Relaxed structures: CoCu

In CoCu, one Cu atom in 18 was replaced by Fe or Pd. All runs used one cell of 36 atoms, in which the atoms and the lattice relaxed.

Fe substituting for Cu in CoCu (P63/mmc), 1 in 18, spin-polarized, relaxed in PBEsol (VASP):
{"group": "P-6m2", "cell": {"a": 7.379, "c": 8.28}, "sites": [["Co", "6n", 0.2208, 0.1104, 0.2468], ["Co", "6n", 0.2219, 0.4437, 0.2499], ["Co", "6n", 0.5558, 0.1115, 0.2498], ["Cu", "1c", "1/3", "2/3", 0], ["Cu", "1e", "2/3", "1/3", 0], ["Cu", "3k", 0.1108, 0.5554, 0.5], ["Cu", "3k", 0.1109, 0.2219, 0.5], ["Cu", "3k", 0.4446, 0.2223, 0.5], ["Cu", "6l", 0.3347, 0.0001, 0], ["Fe", "1a", 0, 0, 0]]}

Pd substituting for Cu in CoCu (P63/mmc), 1 in 18, spin-polarized, relaxed in PBEsol (VASP):
{"group": "P-6m2", "cell": {"a": 7.395, "c": 8.343}, "sites": [["Co", "6n", 0.2225, 0.445, 0.2502], ["Co", "6n", 0.2256, 0.1128, 0.2524], ["Co", "6n", 0.5559, 0.1119, 0.2508], ["Cu", "1c", "1/3", "2/3", 0], ["Cu", "1e", "2/3", "1/3", 0], ["Cu", "3k", 0.1111, 0.2222, 0.5], ["Cu", "3k", 0.1111, 0.5556, 0.5], ["Cu", "3k", 0.4452, 0.2226, 0.5], ["Cu", "6l", 0.3378, 0.0001, 0], ["Pd", "1a", 0, 0, 0]]}
